Computed properties of ScGaAlN3 (Cmcm)

This crystal was built from ScInAlN3 (I4mm; itself made from ScN by substitution) by replacing In by Ga, then rearranging the Sc and Ga atoms into a pattern of space group Cmcm.

Method
We optimised the atoms and lattice with plane-wave PBE in VASP, keeping the symmetry. We then ran mBJ (VASP) on the result. For comparison we relaxed it with the machine-learned potential SevenNet-l3i5.

Computing times, on virtual CPUs of a shared server
Method | k-points | One run
PBE (VASP) | 6×5×5 | 3.4 min on 1 CPU
mBJ (VASP) | 6×5×5 | 3.1 min on 2 CPUs
SevenNet-l3i5 | n/a | 1.1 s on 1 CPU
One run is the wall time to compute the 12-atom cell from scratch, at fixed geometry with those k-points, plus any analysis of its bands, orbitals and charges, which differs between methods.

Structure
The crystal is orthorhombic (Cmcm). Its primitive cell in POSCAR format:
ScGaAlN3
1.0
-3.0973 -3.0973 0
-3.0943 3.0943 0
1.5471 -1.5471 -6.3039
N Al Sc Ga
6 2 2 2
Direct
0 0.173 0.3461
0.5 0.6762 0.3525
0 0.8416 0.6832
0.5 0.329 0.658
0 0.4943 0.9886
0.5 0.9975 0.9951
0 0.3353 0.6707
0.5 0.8352 0.6705
0 0.6714 0.3429
0.5 0.4991 0.9982
0.5 0.1692 0.3384
0 0.0014 0.0027

Stability
At 0 K, SevenNet-l3i5 finds no imaginary vibration in a supercell of 48 atoms. In PBE another ordering, of space group I4mm, lies 16 meV/atom lower.

Properties
Property | Method and value
Band gap (eV) | PBE gives 1.68, mBJ gives 2.79
Formation energy (eV/atom) | PBE gives −0.942, SevenNet-l3i5 gives −1.008
Volume per atom (Å³) | PBE gives 10.07, SevenNet-l3i5 gives 10.08
Bulk modulus (GPa) | SevenNet-l3i5 gives 217
Harmonic-mean electron mass (m_e) | PBE gives 0.458, mBJ gives 0.762
Harmonic-mean hole mass (m_e) | PBE gives 0.50, mBJ gives 0.54

In PBE the gap is direct in this ordered cell; the valence edge is mainly N p.